Computed properties of ZnZrS3 (R32)

This crystal was built from ZnSnS3 (R32; itself made from In2O3 by substitution) by replacing Sn by Zr.

Method
We optimised the atoms and lattice with plane-wave PBEsol in VASP, keeping the symmetry. We then ran the hybrid HSEsol (VASP) on the result. For comparison we relaxed it with the machine-learned potential SevenNet-0.

Computing times, on virtual CPUs of a shared server
Method | k-points | One run
PBEsol (VASP) | 5×5×5 | 3.3 min on 1 CPU
rSCAN (VASP) | 5×5×5 | 8 min on 4 CPUs
HSEsol (VASP) | 3×3×3 | 5.6 min on 8 CPUs
SevenNet-0 | n/a | under 1 s on 1 CPU
One run is the wall time to compute the 10-atom cell from scratch, at fixed geometry with those k-points, plus any analysis of its bands, orbitals and charges, which differs between methods.

An atom moved by 0.9 Å as the cell relaxed, so its bonds may not be those that it was built with. The formation energy's elemental references include the S8 molecule.

Properties
Property | Method and value
Band gap (eV) | PBEsol gives 1.51, HSEsol gives 2.48
Formation energy (eV/atom) | PBEsol gives −1.098, SevenNet-0 gives −1.072
Volume per atom (Å³) | PBEsol gives 21.35, SevenNet-0 gives 21.51
Bulk modulus (GPa) | PBEsol gives 49
Harmonic-mean electron mass (m_e) | PBEsol gives 0.358

In PBEsol the gap is indirect; the valence edge is mainly S p; the conduction edge is mainly Zr d. Local-orbital LDA in the program SIESTA has no result, as it relaxes the crystal to another structure.

Stability
At 0 K, PBEsol finds no imaginary vibration at the zone centre, though SevenNet-0 finds almost no stiffness against one strain.

Structure
data_ZnZrS3
_symmetry_space_group_name_H-M 'R32'
_symmetry_Int_Tables_number 155
_cell_length_a 6.391
_cell_length_b 6.391
_cell_length_c 18.11
_cell_angle_alpha 90
_cell_angle_beta 90
_cell_angle_gamma 120
loop_
_atom_site_label
_atom_site_fract_x
_atom_site_fract_y
_atom_site_fract_z
S1 0 0.6802 0.5
S2 0 0.2961 0
Zn1 0 0 0.3357
Zr1 0 0 0.1076